Computed properties of SnMoS2Te2 (P3m1)

The starting structure is that of SnS2 (P6_3mc), with 1/2 of the S replaced by Te and 1/2 of the Sn replaced by Mo in one ordered arrangement.

Method
VASP relaxed the cell in rev-vdW-DF2, with PBE PAW potentials (S, Mo_sv, Sn_d, Te), a 450 eV cutoff, Gaussian smearing of 0.1 eV.

Computing times, on virtual CPUs of a shared server
Method | k-points | One run
rev-vdW-DF2 (VASP) | 13×13×3 | 2.4 min on 4 CPUs
r2SCAN+rVV10 (VASP) | 13×13×3 | 15 min on 2 CPUs
One run is the wall time to compute the 6-atom cell from scratch, at fixed geometry with those k-points, plus any analysis of its bands, orbitals and charges, which differs between methods.

A machine-learned potential finds that this structure, once disturbed, distorts and gains at least 90 meV per atom. The density of states is a broadened average over interpolated bands, and can be 20% or more from the value at the Fermi level itself. The formation energy's elemental references include the S8 molecule.

Structure
The crystal is trigonal, P3m1 (No. 156), with a = 3.241 Å, c = 15.436 Å. Its sites are S 1b (1/3, 2/3, 0.2282), 1a (0, 0, 0.0262); Mo 1c (2/3, 1/3, 0.1271); Sn 1b (1/3, 2/3, 0.6240); Te 1c (2/3, 1/3, 0.8168), 1a (0, 0, 0.4277).

Properties
Method | Formation energy (eV/atom) | Volume per atom (Å³) | Density of states at E_F (states/eV per atom)
rev-vdW-DF2 | −0.298 | 23.41 | 0.59

It has no band gap in rev-vdW-DF2, and the states at the Fermi level are mainly Te p and Mo d.